Cubic CmPd2 from first principles

CmPd2 was modelled from CmPt2 (Fd-3m) by replacing Pt by Pd.

Method
The geometry is from PBEsol (420 eV cutoff) under symmetry constraints. Values from the hybrid HSE06 and r2SCAN follow a separate relaxation.

Computing times, on virtual CPUs of a shared Intel Xeon server
Method | k-points | One run
PBEsol | 9×9×9 | 2.7 min on 1 CPU
r2SCAN | 9×9×9 | 86 s on 2 CPUs
HSE06 | 7×7×7 | 2.5 min on 12 CPUs
One run is the wall time to compute the 6-atom cell from scratch, at fixed geometry with those k-points, plus any analysis of its bands, orbitals and charges, which differs between methods.

The formation energy's elemental references include fcc Cm. Spin-orbit coupling is strong in a 5f shell, and a method leaves it out unless its name or settings say otherwise. PBEsol: Without a Hubbard U, the 5f levels lie too near the Fermi level, and PBEsol's volumes for magnetic 5f compounds are typically 4 to 5% below the measured ones. HSE06: A partly filled 5f shell can settle in one of several states, which need not be the lowest, nor the same in every cell. r2SCAN: A partly filled 5f shell can settle in one of several states, which need not be the lowest, nor the same in every cell. HSE06 tends to make a metal's bands too wide and its moments too large, so a GGA is often nearer to measurement. Bulk CmPd2 was computed with parallel spins. At its relaxed geometry under PBEsol, the lower of two antiparallel starts ends about 15 meV per magnetic atom lower, so the moment, gap and stability given are not the ground state's.

Properties
Method | Formation energy (eV/atom) | Spin moment per atom (μB) | Volume per atom (Å³) | Bulk modulus (GPa)
PBEsol | −0.782 | 2.33 | 18.36 | 137
HSE06 | n/a | 2.39 | 19.21 | n/a
r2SCAN | −0.827 | 2.38 | 19.04 | 128

It has no band gap in PBEsol. It has none in HSE06 either.

Stability
At 0 K, PBEsol finds no imaginary vibration at the zone centre, though HSE06 finds a vibration that is very soft or unstable.

Structure
{"space_group": "Fd-3m (No. 227, origin choice 1)", "abc_angstrom": [7.609, 7.609, 7.609], "angles": [90, 90, 90], "sites": [["Pd", "16d", 0.125, 0.125, 0.625], ["Cm", "8a", 0, 0, 0]]}